Relaxed structures: TiFe2In

In TiFe2In, a fraction x of the In atoms was replaced by Ga. Every composition used one cell of 12 atoms with 3 of these sites, and the atoms and the lattice relaxed.

TiFe2In (Fm-3m), spin-polarized, relaxed in PBEsol:
{"group": "Fm-3m", "cell": {"a": 5.991}, "sites": [["Fe", "8c", 0.25, 0.25, 0.25], ["In", "4b", 0, 0, 0.5], ["Ti", "4a", 0, 0, 0]]}

Ti3Fe6In2Ga (Immm), spin-polarized, relaxed in r2SCAN (doubtful):
{"group": "Immm", "cell": {"a": 4.448, "b": 5.896, "c": 13.305}, "sites": [["Fe", "4h", 0, 0.2133, 0.5], ["Fe", "8l", 0, 0.2703, 0.1623], ["Ga", "2d", 0, 0.5, 0], ["In", "4j", 0, 0.5, 0.3396], ["Ti", "2a", 0, 0, 0], ["Ti", "4i", 0, 0, 0.3263]]}

Ti3Fe6InGa2 (Immm), spin-polarized, relaxed in r2SCAN (doubtful):
{"group": "Immm", "cell": {"a": 4.378, "b": 5.801, "c": 13.128}, "sites": [["Fe", "4h", 0, 0.2741, 0.5], ["Fe", "8l", 0, 0.2354, 0.1706], ["Ga", "4j", 0, 0.5, 0.3304], ["In", "2d", 0, 0.5, 0], ["Ti", "2a", 0, 0, 0], ["Ti", "4i", 0, 0, 0.3358]]}

TiFe2Ga (started in Fm-3m), spin-polarized, relaxed in r2SCAN:
{"group": "I4/mmm", "cell": {"a": 4.09, "c": 5.788}, "sites": [["Fe", "4d", 0, 0.5, 0.25], ["Ga", "2b", 0, 0, 0.5], ["Ti", "2a", 0, 0, 0]]}
